Relaxed structures: SrTeO4

One point defect at a time was put into SrTeO4: Te vacancy; H interstitial. The perfect cell has 24 atoms. Its lattice was held, and the atoms relaxed.

SrTeO4 (I41/a), relaxed in HSE06 (VASP):
{"group": "I4_1/a", "origin": 2, "cell": {"a": 5.476, "c": 11.97}, "sites": [["O", "16f", 0.1493, 0.4858, 0.2068], ["Sr", "4b", 0, 0.25, 0.625], ["Te", "4a", 0, 0.25, 0.125]]}

A neutral Te vacancy in SrTeO4 (I41/a), 24-atom cell, spin-polarized, relaxed in HSE06 (VASP):
23
Lattice="-2.7379 -2.7379 -5.9849 2.7379 2.7379 -5.9849 5.4758 -5.4758 0" pbc="T T T"
O 1.408 -0.75 -10.042
O 3.501 -4.835 -9.445
Sr 5.476 -2.738 -8.915
O 3.42 -6.517 -8.063
O 2.055 -4.435 -8.063
O 3.505 -1.305 -8.068
O 1.971 1.305 -8.068
O 0.725 -1.308 -7.04
O 4.78 -4.018 -6.85
Sr 2.704 -2.805 -6.111
Te 0.057 0.045 -6.022
Te 5.419 -0.045 -6.022
O 4.028 -0.761 -5.122
O 1.448 0.761 -5.122
O 4.219 -6.155 -4.985
O 1.257 -4.797 -4.985
O 1.33 -1.988 -4.057
O 4.713 -3.378 -3.46
Te 0 -2.738 -3.08
Sr 2.738 0 -3.106
O 2.013 -1.43 -1.055
O 3.433 -4.195 -0.865
Sr 5.509 -5.409 -0.126

A neutral Te vacancy in SrTeO4 (I41/a), 24-atom cell, spin-polarized, relaxed in PBEsol (VASP) (doubtful: it relaxed to a cell whose proportions differ from the given one's by over 8%):
23
Lattice="-2.7288 -2.7288 -5.906 2.7288 2.7288 -5.906 5.4576 -5.4576 0" pbc="T T T"
O 1.402 -0.798 -9.922
O 3.597 -4.873 -9.411
Sr 5.458 -2.729 -8.816
O 3.351 -6.356 -7.976
O 2.107 -4.559 -7.976
O 3.533 -1.314 -7.919
O 1.925 1.314 -7.919
O 0.755 -1.316 -6.976
O 4.734 -3.984 -6.767
Sr 2.714 -2.786 -5.984
Te 0.054 0.044 -5.934
Te 5.404 -0.044 -5.934
O 3.995 -0.774 -5.021
O 1.463 0.774 -5.021
O 4.184 -6.196 -4.905
O 1.274 -4.719 -4.905
O 1.327 -1.931 -4.016
O 4.59 -3.314 -3.505
Te 0 -2.729 -3.02
Sr 2.729 0 -3.043
O 1.974 -1.413 -1.07
O 3.452 -4.202 -0.861
Sr 5.473 -5.401 -0.078

A neutral Te vacancy in SrTeO4 (I41/a), 24-atom cell, spin-polarized, relaxed in r2SCAN (VASP):
23
Lattice="-2.7359 -2.7359 -5.962 2.7359 2.7359 -5.962 5.4718 -5.4718 0" pbc="T T T"
O 1.407 -0.766 -9.984
O 3.629 -4.902 -9.54
Sr 5.472 -2.736 -8.888
O 3.344 -6.407 -8.11
O 2.128 -4.536 -8.11
O 3.507 -1.321 -8
O 1.964 1.321 -8
O 0.718 -1.313 -7.008
O 4.76 -4.015 -6.826
Sr 2.744 -8.149 -6.024
Sr 2.728 -2.795 -6.024
Te 0.05 0.047 -5.977
Te 5.421 -0.047 -5.977
O 4.009 -0.75 -5.079
O 1.463 0.75 -5.079
O 4.193 -6.178 -4.958
O 1.279 -4.766 -4.958
O 1.329 -1.97 -4.022
O 4.579 -3.306 -3.578
Sr 2.736 0 -3.063
Te 0 -2.736 -3.033
O 2.017 -1.422 -1.046
O 3.448 -4.193 -0.864

A neutral H interstitial in SrTeO4 (I41/a), 24-atom cell, spin-polarized, relaxed in HSE06 (VASP):
25
Lattice="-2.7379 -2.7379 -5.9849 2.7379 2.7379 -5.9849 5.4758 -5.4758 0" pbc="T T T"
Te 3.012 -3.009 -11.61
O 4.011 -4.134 -10.355
O 1.319 -0.801 -10.02
Te 2.812 -5.489 -9.042
Sr 0.05 -2.786 -8.973
O 3.583 -1.118 -8.12
O 2 1.29 -8.125
O 3.562 -6.861 -8.01
O 1.982 -4.214 -8.004
O 4.72 -4.217 -7.043
O 0.854 -1.316 -6.996
Sr 2.806 -2.718 -6.064
Te 0.058 -0.007 -6.026
O 1.324 0.883 -5.07
O 4.245 -6.314 -5.041
O 4.16 -0.853 -4.964
O 1.196 -4.322 -4.937
O 1.295 -1.786 -4.099
O 4.157 -3.545 -3.97
Te -0.025 -2.7 -3.248
Sr 2.844 -5.375 -2.992
H 1.554 -2.499 -1.36
O 3.605 -4.08 -0.983
O 2.048 -1.793 -0.871
Sr 0.067 -0.052 -0.116

A neutral H interstitial in SrTeO4 (I41/a), 24-atom cell, spin-polarized, relaxed in PBEsol (VASP) (doubtful: it relaxed to a cell whose proportions differ from the given one's by over 8%):
25
Lattice="-2.7288 -2.7288 -5.906 2.7288 2.7288 -5.906 5.4576 -5.4576 0" pbc="T T T"
Te 2.997 -2.971 -11.467
O 4.032 -4.114 -10.205
O 1.268 -0.845 -9.903
Sr 0.045 -2.771 -8.832
O 3.612 -1.074 -7.99
O 1.986 1.289 -8.023
O 3.604 -6.817 -7.888
O 1.93 -4.197 -7.846
O 4.674 -4.206 -6.962
O 0.894 -1.323 -6.922
Sr 2.813 -2.694 -5.991
Te 0.069 -0.018 -5.926
O 1.326 0.935 -4.962
O 4.238 -6.376 -4.935
O 4.149 -0.895 -4.862
O 1.155 -4.23 -4.808
O 1.328 -1.717 -4.089
O 4.137 -3.594 -3.963
Te -0.021 -2.689 -3.276
Te 5.516 -2.734 -3.022
Sr 2.837 -5.378 -2.938
H 1.507 -2.54 -1.378
O 3.624 -4.062 -1.005
O 1.996 -1.776 -0.884
Sr 0.064 -0.065 -0.134

A neutral H interstitial in SrTeO4 (I41/a), 24-atom cell, spin-polarized, relaxed in r2SCAN (VASP):
25
Lattice="-2.7359 -2.7359 -5.962 2.7359 2.7359 -5.962 5.4718 -5.4718 0" pbc="T T T"
Te 3.011 -2.992 -11.575
O 4.026 -4.119 -10.325
O 1.289 -0.814 -9.977
Te 2.814 -5.485 -9
O 3.597 -1.131 -8.073
O 2.004 1.274 -8.087
O 3.568 -6.867 -7.972
O 1.968 -4.214 -7.947
O 4.714 -4.211 -7.03
O 0.864 -1.33 -6.975
Sr 2.816 -2.707 -6.043
Te 0.061 -0.013 -6.002
O 4.225 -6.318 -5.021
O 1.328 0.89 -5.037
O 1.175 -4.281 -4.895
O 4.153 -0.849 -4.944
O 1.301 -1.771 -4.092
O 4.153 -3.545 -3.966
Te -0.018 -2.72 -3.249
Sr 2.852 -5.386 -2.981
Sr 2.78 -0.057 -2.966
H 1.541 -2.485 -1.363
O 3.608 -4.07 -1.001
O 2.038 -1.769 -0.883
Sr 0.065 -0.061 -0.116
